Orthorhombic NbW4Mo2 from first principles

The starting structure is that of W (Im-3m), with 2/7 of the W replaced by Mo and 1/7 of the W replaced by Nb in one ordered arrangement.

We optimised the atoms and lattice with plane-wave r2SCAN in our DFT code, keeping the symmetry. We then ran the hybrid HSE06 (our DFT code) on the result. For comparison we relaxed it with PBEsol (our DFT code) and the machine-learned potential PET-OMAD-S.

Computing times, on virtual CPUs of a shared AMD EPYC server
Method | k-points | One run
r2SCAN (our DFT code) | 14×14×14 | 3.5 min on 2 CPUs
r2SCAN (VASP) | 14×14×14 | not given
PBEsol (our DFT code) | 14×14×14 | 2.6 min on 2 CPUs
r2SCAN+SOC (our DFT code) | 14×14×14 | 2.1 min on 6 CPUs
HSE06 (our DFT code) | 13×13×13 | 1.8 min on 16 CPUs
HISS (our DFT code) | 13×13×13 | 1.7 min on 16 CPUs
PET-OMAD-S | n/a | under 1 s on 1 CPU
One run is the wall time to compute the 7-atom cell from scratch, at fixed geometry with those k-points, plus any analysis of its bands, orbitals and charges, which differs between methods.

HSE06 tends to make a metal's bands too wide and its moments too large, so a GGA is often nearer to measurement. The density of states is a broadened average over interpolated bands, and can be 20% or more from the value at the Fermi level itself.

The crystal is orthorhombic, Fmm2 (No. 42), with a = 3.176 Å, b = 4.497 Å, c = 31.523 Å. Its sites are Nb 4a (0, 0, 0.1426); Mo 4a (0, 0, 0.5691), 4a (0, 0, 0.8575); W 4a (0, 0, 0.9990), 4a (0, 0, 0.7165), 4a (0, 0, 0.2870), 4a (0, 0, 0.4283).

At 0 K, PBEsol finds no imaginary vibration at the zone centre.

Formation energy (eV/atom): r2SCAN gives −0.029, PBEsol gives −0.032, PET-OMAD-S gives −0.016
Volume per atom (Å³): r2SCAN gives 16.08, PBEsol gives 15.81, PET-OMAD-S gives 15.83
Bulk modulus (GPa): PBEsol gives 288, PET-OMAD-S gives 261
Density of states at E_F (states/eV per atom): r2SCAN gives 0.41, HSE06 gives 0.34, PBEsol gives 0.44
Shear modulus (GPa): PBEsol gives 131, PET-OMAD-S gives 100
Debye temperature from elasticity (K): PBEsol gives 387, PET-OMAD-S gives 340
Highest phonon at Γ (cm⁻¹): PBEsol gives 245, PET-OMAD-S gives 233

It has no band gap in r2SCAN, and the states at the Fermi level are mainly W d and Mo d. It has none in HSE06 or HISS either.